Relaxed structures: MoSe2

A uniaxial stress strained MoSe2 along [11-20]. Positive strain is tensile. The atoms and the rest of the lattice relaxed, so that the only stress is the imposed one.

MoSe2 (R3m), -1% uniaxial strain along [11-20], relaxed in HSE06+D3 (VASP):
{"group": "Cm", "cell": {"a": 5.668, "b": 3.233, "c": 6.816, "beta": 105.93}, "sites": [["Mo", "2a", 0.0005, 0, 0], ["Se", "2a", 0.2498, 0, 0.7475], ["Se", "2a", 0.4165, 0, 0.2526]]}

MoSe2 (R3m), -1% uniaxial strain along [11-20], relaxed in rVV10 (our DFT code):
{"group": "Cm", "cell": {"a": 5.834, "b": 3.327, "c": 6.826, "beta": 106.37}, "sites": [["Mo", "2a", 0.0005, 0, 0.9999], ["Se", "2a", 0.2481, 0, 0.7422], ["Se", "2a", 0.4181, 0, 0.258]]}

MoSe2 (R3m), -1% uniaxial strain along [11-20], relaxed in r2SCAN+D3(BJ) (our DFT code):
{"group": "Cm", "cell": {"a": 5.737, "b": 3.271, "c": 6.776, "beta": 106.22}, "sites": [["Mo", "2a", 0.0005, 0, 0], ["Se", "2a", 0.249, 0, 0.7452], ["Se", "2a", 0.4172, 0, 0.255]]}

MoSe2 (R3m), -1% uniaxial strain along [11-20], relaxed in LDA (SIESTA):
{"group": "Cm", "cell": {"a": 5.688, "b": 3.244, "c": 6.622, "beta": 106.45}, "sites": [["Mo", "2a", 0.0006, 0, 0], ["Se", "2a", 0.2458, 0, 0.7352], ["Se", "2a", 0.4203, 0, 0.2649]]}

MoSe2 (R3m), -2% uniaxial strain along [11-20], relaxed in HSE06+D3 (VASP):
{"group": "Cm", "cell": {"a": 5.681, "b": 3.2, "c": 6.827, "beta": 105.79}, "sites": [["Mo", "2a", 0.001, 0, 0], ["Se", "2a", 0.2503, 0, 0.7474], ["Se", "2a", 0.4155, 0, 0.2527]]}

MoSe2 (R3m), -2% uniaxial strain along [11-20], relaxed in rVV10 (our DFT code):
{"group": "Cm", "cell": {"a": 5.847, "b": 3.293, "c": 6.838, "beta": 106.2}, "sites": [["Mo", "2a", 0.001, 0, 0.9999], ["Se", "2a", 0.2487, 0, 0.7422], ["Se", "2a", 0.417, 0, 0.258]]}

MoSe2 (R3m), -2% uniaxial strain along [11-20], relaxed in r2SCAN+D3(BJ) (our DFT code):
{"group": "Cm", "cell": {"a": 5.75, "b": 3.238, "c": 6.786, "beta": 106.07}, "sites": [["Mo", "2a", 0.001, 0, 0], ["Se", "2a", 0.2495, 0, 0.7451], ["Se", "2a", 0.4162, 0, 0.2551]]}

MoSe2 (R3m), -2% uniaxial strain along [11-20], relaxed in LDA (SIESTA):
{"group": "Cm", "cell": {"a": 5.7, "b": 3.211, "c": 6.636, "beta": 106.32}, "sites": [["Mo", "2a", 0.0011, 0, 0], ["Se", "2a", 0.2462, 0, 0.7352], ["Se", "2a", 0.4194, 0, 0.2649]]}

MoSe2 (R3m), -3% uniaxial strain along [11-20], relaxed in HSE06+D3 (VASP):
{"group": "Cm", "cell": {"a": 5.692, "b": 3.167, "c": 6.838, "beta": 105.65}, "sites": [["Mo", "2a", 0.0014, 0, 0], ["Se", "2a", 0.2507, 0, 0.7473], ["Se", "2a", 0.4145, 0, 0.2528]]}

MoSe2 (R3m), -3% uniaxial strain along [11-20], relaxed in rVV10 (our DFT code):
{"group": "Cm", "cell": {"a": 5.86, "b": 3.259, "c": 6.85, "beta": 106.04}, "sites": [["Mo", "2a", 0.0015, 0, 0.9999], ["Se", "2a", 0.2493, 0, 0.7421], ["Se", "2a", 0.4159, 0, 0.258]]}

MoSe2 (R3m), -3% uniaxial strain along [11-20], relaxed in r2SCAN+D3(BJ) (our DFT code):
{"group": "Cm", "cell": {"a": 5.762, "b": 3.205, "c": 6.796, "beta": 105.93}, "sites": [["Mo", "2a", 0.0015, 0, 0], ["Se", "2a", 0.25, 0, 0.7449], ["Se", "2a", 0.4152, 0, 0.2552]]}

MoSe2 (R3m), -3% uniaxial strain along [11-20], relaxed in LDA (GPAW):
{"group": "Cm", "cell": {"a": 5.665, "b": 3.153, "c": 6.637, "beta": 106.06}, "sites": [["Mo", "2a", 0.0016, 0, 0.9999], ["Se", "2a", 0.2478, 0, 0.7387], ["Se", "2a", 0.4173, 0, 0.2615]]}

MoSe2 (R3m), -3% uniaxial strain along [11-20], other dimensions held, relaxed in HSE06+D3 (VASP):
{"group": "Cm", "cell": {"a": 5.656, "b": 3.167, "c": 6.809, "beta": 106.07}, "sites": [["Mo", "2a", 0.0012, 0, 0], ["Se", "2a", 0.2479, 0, 0.7452], ["Se", "2a", 0.4176, 0, 0.2549]]}

MoSe2 (R3m), -3% uniaxial strain along [11-20], other dimensions held, relaxed in rVV10 (our DFT code):
{"group": "Cm", "cell": {"a": 5.82, "b": 3.259, "c": 6.815, "beta": 106.54}, "sites": [["Mo", "2a", 0.0013, 0, 0.9999], ["Se", "2a", 0.2461, 0, 0.7398], ["Se", "2a", 0.4193, 0, 0.2604]]}

MoSe2 (R3m), -3% uniaxial strain along [11-20], other dimensions held, relaxed in r2SCAN+D3(BJ) (our DFT code):
{"group": "Cm", "cell": {"a": 5.723, "b": 3.205, "c": 6.767, "beta": 106.37}, "sites": [["Mo", "2a", 0.4988, 0.5, 0], ["Se", "2a", 0.0817, 0.5, 0.7427], ["Se", "2a", 0.2529, 0.5, 0.2572]]}

MoSe2 (R3m), -3% uniaxial strain along [11-20], other dimensions held, relaxed in LDA (SIESTA):
{"group": "Cm", "cell": {"a": 5.675, "b": 3.178, "c": 6.613, "beta": 106.62}, "sites": [["Mo", "2a", 0.4986, 0.5, 0.0001], ["Se", "2a", 0.0785, 0.5, 0.7327], ["Se", "2a", 0.2562, 0.5, 0.2671]]}
